Relaxed structures: Mn3PtTe4

In Mn3PtTe4, the spins of the Mn atoms were started parallel, alternating in sign from one plane of Mn to the next, or absent. Indices refer to the conventional cell of the ordered crystal (C2/m). On the hexagonal axes of the simpler crystal in which Mn and Pt aren't told apart, (010) is of the type {11-20}. The atoms, the lattice and the sizes of the moments relaxed in each state.

Mn3PtTe4 (C2/m), spins alternating (010) planes, relaxed in PBEsol (VASP):
{"group": "C2/m", "cell": {"a": 13.106, "b": 4.115, "c": 7.269, "beta": 122.9}, "sites": [["Mn", "2a", 0, 0, 0], ["Mn", "4i", 0.2483, 0.5, 0.7395], ["Pt", "2d", 0, 0.5, 0.5], ["Te", "4i", 0.1221, 0.5, 0.2889], ["Te", "4i", 0.1311, 0, 0.807]]}

Mn3PtTe4 (C2/m), no spin, relaxed in PBEsol (VASP):
{"group": "C2/m", "cell": {"a": 12.336, "b": 4.084, "c": 7.082, "beta": 124.73}, "sites": [["Mn", "2a", 0, 0, 0], ["Mn", "4i", 0.2316, 0, 0.2338], ["Pt", "2d", 0, 0.5, 0.5], ["Te", "4i", 0.128, 0.5, 0.2933], ["Te", "4i", 0.1383, 0, 0.8063]]}
